Relaxed structures: Cs2NaTiCl6

The outermost plane of Cl on both faces of a (110) film of Cs2NaTiCl6 was replaced by F, Br or I. The film has 30 atoms in its cell. They relaxed, at the in-plane lattice that an earlier step gave it.

A (110) film of Cs2NaTiCl6, about 11 Å thick, spin-polarized, relaxed in PBEsol:
30
Lattice="7.2804 0 0 0 10.296 0 0 0 23.6838" pbc="T T F"
Cl 1.89 0 6.59
Cl 5.39 0 6.59
Ti 3.64 0 8.09
Cl 3.64 2.462 8.164
Cl 3.64 7.834 8.164
Cs 0 2.334 8.34
Cs 0 7.962 8.34
Na 3.64 5.148 8.358
Cl 1.985 0 9.944
Cl 5.295 0 9.944
Cl 1.674 5.148 10.085
Cl 5.606 5.148 10.085
Na 0 0 11.842
Cs 3.64 2.556 11.842
Cl 0 2.735 11.842
Ti 0 5.148 11.842
Cl 0 7.561 11.842
Cs 3.64 7.74 11.842
Cl 1.674 5.148 13.599
Cl 5.606 5.148 13.599
Cl 1.985 0 13.74
Cl 5.295 0 13.74
Cs 0 2.334 15.343
Na 3.64 5.148 15.325
Cs 0 7.962 15.343
Cl 3.64 2.462 15.52
Cl 3.64 7.834 15.52
Ti 3.64 0 15.594
Cl 1.89 0 17.094
Cl 5.39 0 17.094

A (110) film of Cs2NaTiCl6, about 11 Å thick, spin-polarized, relaxed in r2SCAN:
30
Lattice="7.2804 0 0 0 10.296 0 0 0 23.6838" pbc="T T F"
Cl 1.919 0 6.437
Cl 5.362 0 6.437
Ti 3.64 0 8.016
Cl 3.64 2.498 8.122
Cl 3.64 7.798 8.122
Cs 0 2.348 8.175
Cs 0 7.948 8.175
Na 3.64 5.148 8.32
Cl 1.956 0 9.896
Cl 5.324 0 9.896
Cl 1.683 5.148 10.072
Cl 5.598 5.148 10.072
Na 0 0 11.842
Cs 3.64 2.542 11.842
Cl 0 2.751 11.842
Ti 0 5.148 11.842
Cl 0 7.545 11.842
Cs 3.64 7.754 11.842
Cl 1.683 5.148 13.612
Cl 5.598 5.148 13.612
Cl 1.956 0 13.788
Cl 5.324 0 13.788
Na 3.64 5.148 15.363
Cs 0 2.348 15.509
Cs 0 7.948 15.509
Cl 3.64 2.498 15.562
Cl 3.64 7.798 15.562
Ti 3.64 0 15.668
Cl 1.919 0 17.247
Cl 5.362 0 17.247

A (110) film of Cs2NaTiCl6, about 11 Å thick, with F for the outermost Cl, spin-polarized, relaxed in PBEsol:
30
Lattice="7.2804 0 0 0 10.296 0 0 0 23.5041" pbc="T T F"
F 2.108 0 6.958
F 5.173 0 6.958
Cl 3.64 2.479 7.913
Cl 3.64 7.817 7.913
Ti 3.64 0 7.958
Cs 0 2.24 8.256
Na 3.64 5.148 8.277
Cs 0 8.056 8.256
Cl 2.004 0 9.887
Cl 5.276 0 9.887
Cl 1.668 5.148 9.974
Cl 5.613 5.148 9.974
Na 0 0 11.752
Cs 3.64 2.559 11.752
Cl 0 2.73 11.752
Ti 0 5.148 11.752
Cl 0 7.566 11.752
Cs 3.64 7.737 11.752
Cl 1.668 5.148 13.53
Cl 5.613 5.148 13.53
Cl 2.004 0 13.617
Cl 5.276 0 13.617
Cs 0 2.24 15.248
Na 3.64 5.148 15.227
Cs 0 8.056 15.248
Ti 3.64 0 15.546
Cl 3.64 2.479 15.592
Cl 3.64 7.817 15.592
F 2.108 0 16.546
F 5.173 0 16.546

A (110) film of Cs2NaTiCl6, about 11 Å thick, with F for the outermost Cl, spin-polarized, relaxed in r2SCAN:
30
Lattice="7.2804 0 0 0 10.296 0 0 0 23.5041" pbc="T T F"
F 2.077 0 6.906
F 5.204 0 6.906
Cl 3.64 2.52 7.81
Cl 3.64 7.776 7.81
Ti 3.64 0 7.891
Cs 0 2.201 8.065
Cs 0 8.095 8.065
Na 3.64 5.148 8.239
Cl 1.975 0 9.857
Cl 5.305 0 9.857
Cl 1.677 5.148 9.967
Cl 5.603 5.148 9.967
Na 0 0 11.752
Cs 3.64 2.538 11.752
Cl 0 2.755 11.752
Ti 0 5.148 11.752
Cl 0 7.541 11.752
Cs 3.64 7.758 11.752
Cl 1.677 5.148 13.537
Cl 5.603 5.148 13.537
Cl 1.975 0 13.647
Cl 5.305 0 13.647
Na 3.64 5.148 15.265
Cs 0 2.201 15.439
Cs 0 8.095 15.439
Ti 3.64 0 15.613
Cl 3.64 2.52 15.694
Cl 3.64 7.776 15.694
F 2.077 0 16.598
F 5.204 0 16.598

A (110) film of Cs2NaTiCl6, about 11 Å thick, with Br for the outermost Cl, spin-polarized, relaxed in PBEsol:
30
Lattice="7.2804 0 0 0 10.296 0 0 0 23.5041" pbc="T T F"
Br 1.841 0 6.313
Br 5.439 0 6.313
Ti 3.64 0 7.997
Cl 3.64 2.457 8.103
Cl 3.64 7.839 8.103
Cs 0 2.372 8.262
Na 3.64 5.148 8.262
Cs 0 7.924 8.262
Cl 1.974 0 9.832
Cl 5.306 0 9.832
Cl 1.678 5.148 10
Cl 5.602 5.148 10
Na 0 0 11.752
Cs 3.64 2.553 11.752
Cl 0 2.733 11.752
Ti 0 5.148 11.752
Cl 0 7.563 11.752
Cs 3.64 7.743 11.752
Cl 1.678 5.148 13.504
Cl 5.602 5.148 13.504
Cl 1.974 0 13.672
Cl 5.306 0 13.672
Cs 0 2.372 15.242
Na 3.64 5.148 15.242
Cs 0 7.924 15.242
Cl 3.64 2.457 15.402
Cl 3.64 7.839 15.402
Ti 3.64 0 15.508
Br 1.841 0 17.192
Br 5.439 0 17.192

A (110) film of Cs2NaTiCl6, about 11 Å thick, with Br for the outermost Cl, spin-polarized, relaxed in r2SCAN:
30
Lattice="7.2804 0 0 0 10.296 0 0 0 23.5041" pbc="T T F"
Br 1.854 0 6.175
Br 5.427 0 6.175
Ti 3.64 0 7.911
Cl 3.64 2.496 8.045
Cl 3.64 7.8 8.045
Cs 0 2.4 8.12
Cs 0 7.896 8.12
Na 3.64 5.148 8.22
Cl 1.948 0 9.785
Cl 5.332 0 9.785
Cl 1.688 5.148 9.988
Cl 5.592 5.148 9.988
Na 0 0 11.752
Cs 3.64 2.529 11.752
Cl 0 2.751 11.752
Ti 0 5.148 11.752
Cl 0 7.545 11.752
Cs 3.64 7.767 11.752
Cl 1.688 5.148 13.516
Cl 5.592 5.148 13.516
Cl 1.948 0 13.719
Cl 5.332 0 13.719
Na 3.64 5.148 15.284
Cs 0 2.4 15.384
Cs 0 7.896 15.384
Cl 3.64 2.496 15.459
Cl 3.64 7.8 15.459
Ti 3.64 0 15.593
Br 1.854 0 17.329
Br 5.427 0 17.329

A (110) film of Cs2NaTiCl6, about 11 Å thick, with I for the outermost Cl, spin-polarized, relaxed in PBEsol:
30
Lattice="7.2804 0 0 0 10.296 0 0 0 23.5041" pbc="T T F"
I 1.794 0 6.042
I 5.487 0 6.042
Ti 3.64 0 7.983
Cl 3.64 2.453 8.122
Cl 3.64 7.843 8.122
Cs 0 2.42 8.287
Na 3.64 5.148 8.253
Cs 0 7.876 8.287
Cl 1.951 0 9.797
Cl 5.329 0 9.797
Cl 1.685 5.148 10.003
Cl 5.596 5.148 10.003
Na 0 0 11.752
Cs 3.64 2.539 11.752
Cl 0 2.731 11.752
Ti 0 5.148 11.752
Cl 0 7.565 11.752
Cs 3.64 7.757 11.752
Cl 1.685 5.148 13.501
Cl 5.596 5.148 13.501
Cl 1.951 0 13.707
Cl 5.329 0 13.707
Cs 0 2.42 15.217
Cs 0 7.876 15.217
Na 3.64 5.148 15.251
Cl 3.64 2.453 15.382
Cl 3.64 7.843 15.382
Ti 3.64 0 15.521
I 1.794 0 17.463
I 5.487 0 17.463

A (110) film of Cs2NaTiCl6, about 11 Å thick, with I for the outermost Cl, spin-polarized, relaxed in r2SCAN:
30
Lattice="7.2804 0 0 0 10.296 0 0 0 23.5041" pbc="T T F"
I 1.805 0 5.902
I 5.475 0 5.902
Ti 3.64 0 7.893
Cl 3.64 2.496 8.058
Cl 3.64 7.8 8.058
Cs 0 2.453 8.157
Na 3.64 5.148 8.207
Cs 0 7.843 8.157
Cl 1.929 0 9.755
Cl 5.352 0 9.755
Cl 1.696 5.148 9.994
Cl 5.585 5.148 9.994
Na 0 0 11.752
Cs 3.64 2.513 11.752
Cl 0 2.75 11.752
Ti 0 5.148 11.752
Cl 0 7.546 11.752
Cs 3.64 7.783 11.752
Cl 1.696 5.148 13.511
Cl 5.585 5.148 13.511
Cl 1.929 0 13.749
Cl 5.352 0 13.749
Cs 0 2.453 15.347
Na 3.64 5.148 15.298
Cs 0 7.843 15.347
Cl 3.64 2.496 15.446
Cl 3.64 7.8 15.446
Ti 3.64 0 15.611
I 1.805 0 17.602
I 5.475 0 17.602
